Relaxed structures: Fe5Co2Ni

Biaxial strain was applied to Fe5Co2Ni in the (001) plane. Positive strain is tensile. The atoms and the rest of the lattice relaxed, so that the only stress is the imposed one.

Fe5Co2Ni (I4/mmm), -2% biaxial strain in the (001) plane, spin-polarized, relaxed in r2SCAN (VASP):
{"group": "I4/mmm", "cell": {"a": 5.57, "c": 5.82}, "sites": [["Co", "4c", 0, 0.5, 0], ["Fe", "2a", 0, 0, 0], ["Fe", "8f", 0.25, 0.25, 0.25], ["Ni", "2b", 0, 0, 0.5]]}

Fe5Co2Ni (I4/mmm), -2% biaxial strain in the (001) plane, spin-polarized, relaxed in PBEsol (VASP):
{"group": "I4/mmm", "cell": {"a": 5.499, "c": 5.768}, "sites": [["Co", "4c", 0, 0.5, 0], ["Fe", "2a", 0, 0, 0], ["Fe", "8f", 0.25, 0.25, 0.25], ["Ni", "2b", 0, 0, 0.5]]}

Fe5Co2Ni (I4/mmm), -1% biaxial strain in the (001) plane, spin-polarized, relaxed in r2SCAN (VASP):
{"group": "I4/mmm", "cell": {"a": 5.627, "c": 5.752}, "sites": [["Co", "4c", 0, 0.5, 0], ["Fe", "2a", 0, 0, 0], ["Fe", "8f", 0.25, 0.25, 0.25], ["Ni", "2b", 0, 0, 0.5]]}

Fe5Co2Ni (I4/mmm), -1% biaxial strain in the (001) plane, spin-polarized, relaxed in PBEsol (VASP):
{"group": "I4/mmm", "cell": {"a": 5.555, "c": 5.681}, "sites": [["Co", "4c", 0, 0.5, 0], ["Fe", "2a", 0, 0, 0], ["Fe", "8f", 0.25, 0.25, 0.25], ["Ni", "2b", 0, 0, 0.5]]}

Fe5Co2Ni (I4/mmm), +1% biaxial strain in the (001) plane, spin-polarized, relaxed in r2SCAN (VASP):
{"group": "I4/mmm", "cell": {"a": 5.74, "c": 5.629}, "sites": [["Co", "4c", 0, 0.5, 0], ["Fe", "2a", 0, 0, 0], ["Fe", "8f", 0.25, 0.25, 0.25], ["Ni", "2b", 0, 0, 0.5]]}

Fe5Co2Ni (I4/mmm), +1% biaxial strain in the (001) plane, spin-polarized, relaxed in PBEsol (VASP):
{"group": "I4/mmm", "cell": {"a": 5.667, "c": 5.53}, "sites": [["Co", "4c", 0, 0.5, 0], ["Fe", "2a", 0, 0, 0], ["Fe", "8f", 0.25, 0.25, 0.25], ["Ni", "2b", 0, 0, 0.5]]}

Fe5Co2Ni (I4/mmm), +2% biaxial strain in the (001) plane, spin-polarized, relaxed in r2SCAN (VASP):
{"group": "I4/mmm", "cell": {"a": 5.797, "c": 5.579}, "sites": [["Co", "4c", 0, 0.5, 0], ["Fe", "2a", 0, 0, 0], ["Fe", "8f", 0.25, 0.25, 0.25], ["Ni", "2b", 0, 0, 0.5]]}

Fe5Co2Ni (I4/mmm), +2% biaxial strain in the (001) plane, spin-polarized, relaxed in PBEsol (VASP):
{"group": "I4/mmm", "cell": {"a": 5.723, "c": 5.462}, "sites": [["Co", "4c", 0, 0.5, 0], ["Fe", "2a", 0, 0, 0], ["Fe", "8f", 0.25, 0.25, 0.25], ["Ni", "2b", 0, 0, 0.5]]}

Fe5Co2Ni (I4/mmm), +2% biaxial strain in the (001) plane, other dimensions held, spin-polarized, relaxed in r2SCAN (VASP):
{"group": "I4/mmm", "cell": {"a": 5.797, "c": 5.688}, "sites": [["Co", "4c", 0, 0.5, 0], ["Fe", "2a", 0, 0, 0], ["Fe", "8f", 0.25, 0.25, 0.25], ["Ni", "2b", 0, 0, 0.5]]}

Fe5Co2Ni (I4/mmm), +2% biaxial strain in the (001) plane, other dimensions held, spin-polarized, relaxed in PBEsol (VASP):
{"group": "I4/mmm", "cell": {"a": 5.723, "c": 5.603}, "sites": [["Co", "4c", 0, 0.5, 0], ["Fe", "2a", 0, 0, 0], ["Fe", "8f", 0.25, 0.25, 0.25], ["Ni", "2b", 0, 0, 0.5]]}
